Trigonal TiSn2Te6 from first principles

TiSn2Te6 was built from TiSn2S6 (R-3; itself made from SnS2 by substitution) by replacing S by Te.

How was it computed?
VASP relaxed the cell in r2SCAN+D3(BJ), with PBE PAW potentials (Ti_sv, Sn_d, Te), a 450 eV cutoff, Gaussian smearing of 0.1 eV. That geometry also served for the hybrid HSE06+D3(BJ) (VASP) and LDA (GPAW). A copy was also relaxed with rev-vdW-DF2 (VASP).

Computing times, on virtual CPUs of a shared Intel Xeon server
Method | k-points | One run
r2SCAN+D3(BJ) (VASP) | 6×6×6 | not given
r2SCAN+D3(BJ) (GPAW) | 6×6×6 | 4.9 min on 8 CPUs
rev-vdW-DF2 (VASP) | 6×6×6 | not given
LDA (GPAW) | 6×6×6 | 4.3 min on 2 CPUs
OFR2 (VASP) | 6×6×6 | not given
r2SCAN+rVV10 (VASP) | 6×6×6 | not given
HSE06+D3(BJ) (VASP) | 6×6×6 | not given
PBEsol+DMFT (w2dynamics) | 6×6×6 | not given
One run is the wall time to compute the 9-atom cell from scratch, at fixed geometry with those k-points, plus any analysis of its bands, orbitals and charges, which differs between methods. HSE06+D3(BJ) (VASP) takes its exact exchange from every second k-point along each axis. DMFT's k-points and times are for primitive cells, which can have fewer atoms, and one run covers its bands and all the iterations of its loop.

HSE06+D3(BJ) tends to make a metal's bands too wide and its moments too large, so a GGA is often nearer to measurement. The density of states is a broadened average over interpolated bands, and can be 20% or more from the value at the Fermi level itself.

What does the calculation predict?
Property | Method and value
Formation energy (eV/atom) | r2SCAN+D3(BJ) gives −0.330, rev-vdW-DF2 gives −0.287
Volume per atom (Å³) | r2SCAN+D3(BJ) gives 30.45, rev-vdW-DF2 gives 30.25
Density of states at E_F (states/eV per atom) | r2SCAN+D3(BJ) gives 0.67, HSE06+D3(BJ) gives 0.51, rev-vdW-DF2 gives 0.74, LDA gives 0.77

It has no band gap in r2SCAN+D3(BJ), and the states at the Fermi level are mainly Te p and Ti d. It has none in HSE06+D3(BJ) either. Dynamical mean-field theory (PBEsol+DMFT in w2dynamics; U = 3.7 eV and J = 0.57 eV on Ti d; a static U of 2 eV on Te p) describes the paramagnet at 600 K. Such results depend on U and J, and some true Mott insulators stay metals. The paramagnet is a Fermi liquid. It has a mass enhancement of 1.0 and no large unscreened d moment.

Where are the atoms?
{"space_group": "R-3 (No. 148, hexagonal axes)", "abc_angstrom": [7.194, 7.194, 18.339], "angles": [90, 90, 120], "sites": [["Te", "18f", 0.3547, 0.0228, 0.2437], ["Ti", "3a", 0, 0, 0], ["Sn", "6c", 0, 0, 0.3344]]}